Relaxed structures: PdAuIn

A uniaxial stress strained PdAuIn along [001]. Positive strain is tensile. The atoms and the rest of the lattice relaxed, so that the only stress is the imposed one.

PdAuIn (I4mm), unstable to distortion according to a learned potential, relaxed in PBEsol (VASP):
{"group": "I4mm", "cell": {"a": 3.418, "c": 8.852}, "sites": [["Au", "2a", 0, 0, 0.6715], ["In", "2a", 0, 0, 0.3436], ["Pd", "2a", 0, 0, 0.0003]]}

PdAuIn (I4mm), unstable to distortion according to a learned potential, relaxed in r2SCAN-L (VASP):
{"group": "I4mm", "cell": {"a": 3.499, "c": 8.879}, "sites": [["Au", "2a", 0, 0, 0.6717], ["In", "2a", 0, 0, 0.3438], ["Pd", "2a", 0, 0, 0]]}

PdAuIn (I4mm), -0.75% uniaxial strain along [001], relaxed in r2SCAN (VASP):
{"group": "I4mm", "cell": {"a": 3.482, "c": 8.765}, "sites": [["Au", "2a", 0, 0, 0.6717], ["In", "2a", 0, 0, 0.3431], ["Pd", "2a", 0, 0, 0.0006]]}

PdAuIn (I4mm), -0.75% uniaxial strain along [001], relaxed in PBEsol (VASP):
{"group": "I4mm", "cell": {"a": 3.431, "c": 8.787}, "sites": [["Au", "2a", 0, 0, 0.6714], ["In", "2a", 0, 0, 0.3432], ["Pd", "2a", 0, 0, 0.0007]]}

PdAuIn (I4mm), -0.75% uniaxial strain along [001], relaxed in r2SCAN-L (VASP):
{"group": "I4mm", "cell": {"a": 3.512, "c": 8.812}, "sites": [["Au", "2a", 0, 0, 0.6715], ["In", "2a", 0, 0, 0.3434], ["Pd", "2a", 0, 0, 0.0005]]}

PdAuIn (I4mm), -1.5% uniaxial strain along [001], relaxed in r2SCAN (VASP):
{"group": "I4mm", "cell": {"a": 3.496, "c": 8.699}, "sites": [["Au", "2a", 0, 0, 0.6715], ["In", "2a", 0, 0, 0.3427], ["Pd", "2a", 0, 0, 0.0012]]}

PdAuIn (I4mm), -1.5% uniaxial strain along [001], relaxed in PBEsol (VASP):
{"group": "I4mm", "cell": {"a": 3.445, "c": 8.72}, "sites": [["Au", "2a", 0, 0, 0.6713], ["In", "2a", 0, 0, 0.3428], ["Pd", "2a", 0, 0, 0.0012]]}

PdAuIn (I4mm), -1.5% uniaxial strain along [001], relaxed in r2SCAN-L (VASP):
{"group": "I4mm", "cell": {"a": 3.527, "c": 8.745}, "sites": [["Au", "2a", 0, 0, 0.6714], ["In", "2a", 0, 0, 0.3429], ["Pd", "2a", 0, 0, 0.0011]]}

PdAuIn (I4mm), -2.25% uniaxial strain along [001], relaxed in r2SCAN (VASP):
{"group": "I4mm", "cell": {"a": 3.51, "c": 8.633}, "sites": [["Au", "2a", 0, 0, 0.6714], ["In", "2a", 0, 0, 0.3422], ["Pd", "2a", 0, 0, 0.0018]]}

PdAuIn (I4mm), -2.25% uniaxial strain along [001], relaxed in PBEsol (VASP):
{"group": "I4mm", "cell": {"a": 3.457, "c": 8.654}, "sites": [["Au", "2a", 0, 0, 0.6712], ["In", "2a", 0, 0, 0.3425], ["Pd", "2a", 0, 0, 0.0018]]}

PdAuIn (I4mm), -2.25% uniaxial strain along [001], relaxed in r2SCAN-L (VASP):
{"group": "I4mm", "cell": {"a": 3.542, "c": 8.678}, "sites": [["Au", "2a", 0, 0, 0.6712], ["In", "2a", 0, 0, 0.3424], ["Pd", "2a", 0, 0, 0.0018]]}

PdAuIn (I4mm), -2.25% uniaxial strain along [001], other dimensions held, relaxed in r2SCAN (VASP):
{"group": "I4mm", "cell": {"a": 3.47, "c": 8.633}, "sites": [["Au", "2a", 0, 0, 0.6715], ["In", "2a", 0, 0, 0.3424], ["Pd", "2a", 0, 0, 0.0015]]}

PdAuIn (I4mm), -2.25% uniaxial strain along [001], other dimensions held, relaxed in PBEsol (VASP):
{"group": "I4mm", "cell": {"a": 3.418, "c": 8.654}, "sites": [["Au", "2a", 0, 0, 0.6713], ["In", "2a", 0, 0, 0.3426], ["Pd", "2a", 0, 0, 0.0015]]}

PdAuIn (I4mm), -2.25% uniaxial strain along [001], other dimensions held, relaxed in r2SCAN-L (VASP):
{"group": "I4mm", "cell": {"a": 3.499, "c": 8.678}, "sites": [["Au", "2a", 0, 0, 0.6714], ["In", "2a", 0, 0, 0.3426], ["Pd", "2a", 0, 0, 0.0015]]}
